Relaxed structures: Hf2TiMoSi2

Biaxial strain was applied to Hf2TiMoSi2 in the (010) plane. Positive strain is tensile. Indices refer to the conventional cell of the ordered crystal (P21/m). The atoms and the rest of the lattice relaxed, so that the only stress is the imposed one.

Hf2TiMoSi2 (P21/m), -2.4% biaxial strain in the (010) plane, spin-polarized, relaxed in PBE (GPAW):
{"group": "P2_1/m", "cell": {"a": 6.769, "b": 3.669, "c": 8.046, "beta": 90.4}, "sites": [["Hf", "2e", 0.044, 0.75, 0.6666], ["Hf", "2e", 0.4594, 0.25, 0.1667], ["Mo", "2e", 0.369, 0.25, 0.5567], ["Si", "2e", 0.2461, 0.25, 0.8583], ["Si", "2e", 0.2567, 0.75, 0.3603], ["Ti", "2e", 0.1306, 0.75, 0.057]]}

Hf2TiMoSi2 (P21/m), -1.2% biaxial strain in the (010) plane, spin-polarized, relaxed in PBE (GPAW):
{"group": "P2_1/m", "cell": {"a": 6.852, "b": 3.615, "c": 8.145, "beta": 90.4}, "sites": [["Hf", "2e", 0.0448, 0.75, 0.6665], ["Hf", "2e", 0.4597, 0.25, 0.1675], ["Mo", "2e", 0.369, 0.25, 0.5586], ["Si", "2e", 0.2456, 0.25, 0.8595], ["Si", "2e", 0.257, 0.75, 0.3613], ["Ti", "2e", 0.1297, 0.75, 0.0598]]}

Hf2TiMoSi2 (P21/m), +1.2% biaxial strain in the (010) plane, spin-polarized, relaxed in PBE (GPAW):
{"group": "P2_1/m", "cell": {"a": 7.018, "b": 3.522, "c": 8.343, "beta": 90.4}, "sites": [["Hf", "2e", 0.0467, 0.75, 0.6663], ["Hf", "2e", 0.4601, 0.25, 0.1697], ["Mo", "2e", 0.3696, 0.25, 0.5617], ["Si", "2e", 0.2444, 0.25, 0.8617], ["Si", "2e", 0.2572, 0.75, 0.3632], ["Ti", "2e", 0.1288, 0.75, 0.0648]]}

Hf2TiMoSi2 (P21/m), +2.4% biaxial strain in the (010) plane, spin-polarized, relaxed in PBE (GPAW):
{"group": "P2_1/m", "cell": {"a": 7.101, "b": 3.472, "c": 8.442, "beta": 90.4}, "sites": [["Hf", "2e", 0.0475, 0.75, 0.6662], ["Hf", "2e", 0.4608, 0.25, 0.1721], ["Mo", "2e", 0.3699, 0.25, 0.5635], ["Si", "2e", 0.243, 0.25, 0.8635], ["Si", "2e", 0.2572, 0.75, 0.3646], ["Ti", "2e", 0.1292, 0.75, 0.0682]]}

Hf2TiMoSi2 (P21/m), +2.4% biaxial strain in the (010) plane, other dimensions held, spin-polarized, relaxed in PBE (GPAW):
{"group": "P2_1/m", "cell": {"a": 7.101, "b": 3.568, "c": 8.442, "beta": 90.4}, "sites": [["Hf", "2e", 0.0468, 0.75, 0.6661], ["Hf", "2e", 0.4611, 0.25, 0.1703], ["Mo", "2e", 0.3699, 0.25, 0.5611], ["Si", "2e", 0.2438, 0.25, 0.8605], ["Si", "2e", 0.2581, 0.75, 0.3637], ["Ti", "2e", 0.1293, 0.75, 0.064]]}
